Ag4InGaAl2S8 (Amm2)

Ag4InGaAl2S8 was modelled from Cu2InAlS4 (I-42m) by replacing 50% of the In by Ga in an ordered pattern, then replacing Cu by Ag.

VASP relaxed the cell in HSE06, with PBE PAW potentials (Al, S, Ga_d, Ag, In_d), a 500 eV cutoff, Gaussian smearing of 0.02 eV, 25% exact exchange screened at 0.2 1/Å, and energies, forces and stresses corrected to twice the k-points along each axis by r2SCAN's change. That geometry also served for the hybrid M06-HF (VASP). A copy was also relaxed with r2SCAN (VASP).

Computing times, on virtual CPUs of a shared Intel Xeon server
Method | k-points | One run
HSE06 (VASP) | 2×2×2 | 3.3 min on 12 CPUs
r2SCAN (VASP) | 4×4×3 | 4.6 min on 6 CPUs
M06-HF (VASP) | 2×2×2 | 5.1 min on 12 CPUs
One run is the wall time to compute the 16-atom cell from scratch, at fixed geometry with those k-points, plus any analysis of its bands, orbitals and charges, which differs between methods. Semilocal runs correct the energies, forces and stresses of HSE06 (VASP) for a coarse k-mesh, and a single run's time leaves them out.

The formation energy's elemental references include the S8 molecule. Optical values are for the mean permittivity over polarisations, from direct transitions, broadened by 0.1 eV or more, and lack excitons, local fields and phonons. They have a k-mesh of their own (6×6×4), which can leave them a few per cent off. For HSE06 they come from its own bands, often on a coarser mesh. The onset of absorption is not the band gap. In tests on known crystals, it was typically 23% too low in PBEsol and 8% too low in r2SCAN, but 9% too high with the hybrid HSE06. M06-HF is a global hybrid meta-GGA of the Minnesota family, with many parameters that were fitted to molecules. M06-HF typically makes a semiconductor's gap 4.5 eV too wide. The HSE06 k-mesh is coarse, which can put its gap about 0.1 eV off.

The crystal is orthorhombic (Amm2). Its primitive cell in extended XYZ format, in Å:
16
Lattice="-2.6895 2.6895 -6.1244 2.6895 -2.6895 -6.1244 -5.3833 -5.3833 0" pbc="T T T"
Al 0 0 -6.056
Al -2.692 -2.692 -0.072
S 1.311 -1.311 -7.392
S -4.107 -1.276 -7.552
S -4.015 -4.015 -10.989
S -1.263 -1.263 -4.691
S -1.311 1.311 -7.392
S -1.276 -4.107 -7.552
S -4.12 -4.12 -4.691
S -1.369 -1.369 -10.989
Ag -2.806 -5.38 -9.186
Ag -2.577 -0.003 -9.186
Ag -5.38 -2.806 -9.186
Ag -0.003 -2.577 -9.186
Ga 0 0 -0.014
In -2.692 -2.692 -6.107

Band gap (eV): HSE06 gives 2.09, r2SCAN gives 1.39, M06-HF gives 7.34
Formation energy (eV/atom): HSE06 gives −0.709, r2SCAN gives −0.734
Volume per atom (Å³): HSE06 gives 22.17, r2SCAN gives 21.95
Onset of strong absorption (10 per μm), in eV: HSE06 gives 4.01, r2SCAN gives 3.34

In HSE06 the gap is direct; the valence edge is mainly S p and Ag d.